Relaxed structures: MgHgZn2Te4

One point defect at a time was put into MgHgZn2Te4: Hg-on-Mg antisite; Zn vacancy (site 1 of 2); Zn-on-Hg antisite. The perfect cell has 32 atoms. Its lattice was held, and the atoms relaxed.

MgHgZn2Te4 (P3m1), relaxed in r2SCAN (our DFT code):
{"group": "P3m1", "cell": {"a": 4.45, "c": 14.719}, "sites": [["Hg", "1a", 0, 0, 0.254], ["Mg", "1a", 0, 0, 0.7506], ["Te", "1a", 0, 0, 0.4454], ["Te", "1a", 0, 0, 0.9412], ["Te", "1c", "2/3", "1/3", 0.1779], ["Te", "1c", "2/3", "1/3", 0.6818], ["Zn", "1c", "2/3", "1/3", 0.5012], ["Zn", "1c", "2/3", "1/3", 0.9979]]}

MgHgZn2Te4 (P3m1), relaxed in LDA (CP2K):
{"group": "P3m1", "cell": {"a": 4.388, "c": 14.537}, "sites": [["Hg", "1a", 0, 0, 0.2541], ["Mg", "1a", 0, 0, 0.7514], ["Te", "1a", 0, 0, 0.4452], ["Te", "1a", 0, 0, 0.943], ["Te", "1c", "2/3", "1/3", 0.1781], ["Te", "1c", "2/3", "1/3", 0.68], ["Zn", "1c", "2/3", "1/3", 0.4996], ["Zn", "1c", "2/3", "1/3", 0.9985]]}

A neutral Hg-on-Mg antisite in MgHgZn2Te4 (P3m1), 32-atom cell, relaxed in r2SCAN (our DFT code):
{"group": "P3m1", "cell": {"a": 8.899, "c": 14.719}, "sites": [["Hg", "1a", 0, 0, 0.2544], ["Hg", "1a", 0, 0, 0.7548], ["Hg", "3d", 0.0003, 0.5002, 0.2539], ["Mg", "3d", 0.0012, 0.5006, 0.7505], ["Te", "1a", 0, 0, 0.4456], ["Te", "1a", 0, 0, 0.9456], ["Te", "1b", "1/3", "2/3", 0.1776], ["Te", "1b", "1/3", "2/3", 0.6812], ["Te", "3d", 0.0002, 0.5001, 0.941], ["Te", "3d", 0.0002, 0.5001, 0.4449], ["Te", "3d", 0.3334, 0.1667, 0.178], ["Te", "3d", 0.3378, 0.1689, 0.6804], ["Zn", "1b", "1/3", "2/3", 0.5006], ["Zn", "1b", "1/3", "2/3", 0.9979], ["Zn", "3d", 0.3332, 0.1666, 0.5004], ["Zn", "3d", 0.3355, 0.1677, 0.9983]]}

A neutral Hg-on-Mg antisite in MgHgZn2Te4 (P3m1), 32-atom cell, relaxed in PBEsol (our DFT code):
{"group": "P3m1", "cell": {"a": 8.832, "c": 14.61}, "sites": [["Hg", "1a", 0, 0, 0.2543], ["Hg", "1a", 0, 0, 0.7543], ["Hg", "3d", 0, 0.5, 0.2537], ["Mg", "3d", 0.0014, 0.5007, 0.7512], ["Te", "1a", 0, 0, 0.4452], ["Te", "1a", 0, 0, 0.9453], ["Te", "1b", "1/3", "2/3", 0.1783], ["Te", "1b", "1/3", "2/3", 0.6799], ["Te", "3d", 0.0002, 0.5001, 0.9423], ["Te", "3d", 0.3332, 0.1666, 0.1784], ["Te", "3d", 0.3369, 0.1685, 0.6798], ["Te", "3d", 0.5, 0, 0.4446], ["Zn", "1b", "1/3", "2/3", 0.4994], ["Zn", "1b", "1/3", "2/3", 0.9986], ["Zn", "3d", 0.3331, 0.1666, 0.4997], ["Zn", "3d", 0.3348, 0.1674, 0.9985]]}

A neutral Hg-on-Mg antisite in MgHgZn2Te4 (P3m1), 32-atom cell, relaxed in LDA (CP2K):
{"group": "P3m1", "cell": {"a": 8.776, "c": 14.537}, "sites": [["Hg", "1b", "1/3", "2/3", 0.2543], ["Hg", "1b", "1/3", "2/3", 0.7555], ["Hg", "3d", 0.3336, 0.1668, 0.254], ["Mg", "3d", 0.3339, 0.1669, 0.7511], ["Te", "1b", "1/3", "2/3", 0.4453], ["Te", "1b", "1/3", "2/3", 0.9462], ["Te", "1c", "2/3", "1/3", 0.1778], ["Te", "1c", "2/3", "1/3", 0.6797], ["Te", "3d", 0.1654, 0.3308, 0.6792], ["Te", "3d", 0.1666, 0.3333, 0.1782], ["Te", "3d", 0.3334, 0.1667, 0.4449], ["Te", "3d", 0.3335, 0.1667, 0.9426], ["Zn", "1c", "2/3", "1/3", 0.4993], ["Zn", "1c", "2/3", "1/3", 0.9983], ["Zn", "3d", 0.1659, 0.3318, 0.9986], ["Zn", "3d", 0.1668, 0.3336, 0.4992]]}

A neutral Zn vacancy (site 1 of 2) in MgHgZn2Te4 (P3m1), 32-atom cell, relaxed in r2SCAN (our DFT code):
{"group": "P3m1", "cell": {"a": 8.899, "c": 14.719}, "sites": [["Hg", "1c", "2/3", "1/3", 0.2456], ["Hg", "3d", 0.1533, 0.3067, 0.2554], ["Mg", "1c", "2/3", "1/3", 0.7532], ["Mg", "3d", 0.1682, 0.3365, 0.7545], ["Te", "1a", 0, 0, 0.1545], ["Te", "1a", 0, 0, 0.6857], ["Te", "1c", "2/3", "1/3", 0.4408], ["Te", "1c", "2/3", "1/3", 0.9447], ["Te", "3d", 0.0075, 0.5037, 0.1789], ["Te", "3d", 0.1658, 0.3316, 0.9439], ["Te", "3d", 0.1658, 0.3317, 0.4458], ["Te", "3d", 0.5004, 0.0007, 0.6813], ["Zn", "1a", 0, 0, 0.5066], ["Zn", "3d", 0.0086, 0.5043, 0.9958], ["Zn", "3d", 0.5017, 0.0034, 0.5012]]}

A neutral Zn vacancy (site 1 of 2) in MgHgZn2Te4 (P3m1), 32-atom cell, relaxed in PBEsol (our DFT code):
{"group": "P3m1", "cell": {"a": 8.832, "c": 14.61}, "sites": [["Hg", "1c", "2/3", "1/3", 0.247], ["Hg", "3d", 0.1534, 0.3067, 0.2535], ["Mg", "1c", "2/3", "1/3", 0.7535], ["Mg", "3d", 0.1679, 0.3359, 0.7569], ["Te", "1a", 0, 0, 0.1506], ["Te", "1a", 0, 0, 0.685], ["Te", "1c", "2/3", "1/3", 0.4411], ["Te", "1c", "2/3", "1/3", 0.946], ["Te", "3d", 0.0005, 0.5002, 0.6807], ["Te", "3d", 0.0068, 0.5034, 0.1788], ["Te", "3d", 0.1623, 0.3246, 0.9478], ["Te", "3d", 0.1656, 0.3312, 0.4444], ["Zn", "1a", 0, 0, 0.5057], ["Zn", "3d", 0.0097, 0.5049, 0.9952], ["Zn", "3d", 0.5011, 0.0021, 0.5003]]}

A neutral Zn vacancy (site 1 of 2) in MgHgZn2Te4 (P3m1), 32-atom cell, relaxed in LDA (CP2K):
{"group": "P3m1", "cell": {"a": 8.776, "c": 14.537}, "sites": [["Hg", "1c", "2/3", "1/3", 0.2473], ["Hg", "3d", 0.1537, 0.3073, 0.2534], ["Mg", "1c", "2/3", "1/3", 0.7551], ["Mg", "3d", 0.1683, 0.3365, 0.7577], ["Te", "1a", 0, 0, 0.15], ["Te", "1a", 0, 0, 0.6846], ["Te", "1c", "2/3", "1/3", 0.4411], ["Te", "1c", "2/3", "1/3", 0.947], ["Te", "3d", 0.0001, 0.5, 0.6802], ["Te", "3d", 0.0069, 0.5034, 0.1783], ["Te", "3d", 0.1615, 0.323, 0.9482], ["Te", "3d", 0.1656, 0.3311, 0.4445], ["Zn", "1a", 0, 0, 0.5053], ["Zn", "3d", 0.0101, 0.5051, 0.9952], ["Zn", "3d", 0.5009, 0.0018, 0.4996]]}

A neutral Zn-on-Hg antisite in MgHgZn2Te4 (P3m1), 32-atom cell, relaxed in r2SCAN (our DFT code):
{"group": "P3m1", "cell": {"a": 8.899, "c": 14.719}, "sites": [["Hg", "3d", 0.5003, 0.0007, 0.2533], ["Mg", "1a", 0, 0, 0.7502], ["Mg", "3d", 0.5008, 0.0017, 0.7508], ["Te", "1a", 0, 0, 0.434], ["Te", "1a", 0, 0, 0.9413], ["Te", "1b", "1/3", "2/3", 0.1771], ["Te", "1b", "1/3", "2/3", 0.6833], ["Te", "3d", 0.0004, 0.5002, 0.4453], ["Te", "3d", 0.3188, 0.1594, 0.1827], ["Te", "3d", 0.3323, 0.1661, 0.68], ["Te", "3d", 0.501, 0.0021, 0.9429], ["Zn", "1a", 0, 0, 0.2503], ["Zn", "1b", "1/3", "2/3", 0.5019], ["Zn", "1b", "1/3", "2/3", 0.9972], ["Zn", "3d", 0.3301, 0.165, 0.4985], ["Zn", "3d", 0.3313, 0.1656, 0.0015]]}

A neutral Zn-on-Hg antisite in MgHgZn2Te4 (P3m1), 32-atom cell, relaxed in PBEsol (our DFT code):
{"group": "P3m1", "cell": {"a": 8.832, "c": 14.61}, "sites": [["Hg", "3d", 0.3327, 0.1663, 0.253], ["Mg", "1b", "1/3", "2/3", 0.7508], ["Mg", "3d", 0.3315, 0.1657, 0.7513], ["Te", "1b", "1/3", "2/3", 0.4339], ["Te", "1b", "1/3", "2/3", 0.9426], ["Te", "1c", "2/3", "1/3", 0.1774], ["Te", "1c", "2/3", "1/3", 0.6822], ["Te", "3d", 0.1672, 0.3345, 0.6788], ["Te", "3d", 0.1739, 0.3478, 0.1832], ["Te", "3d", 0.3311, 0.1656, 0.944], ["Te", "3d", 0.3338, 0.1669, 0.4448], ["Zn", "1b", "1/3", "2/3", 0.2508], ["Zn", "1c", "2/3", "1/3", 0.501], ["Zn", "1c", "2/3", "1/3", 0.9974], ["Zn", "3d", 0.1677, 0.3354, 0.0021], ["Zn", "3d", 0.1682, 0.3365, 0.4975]]}
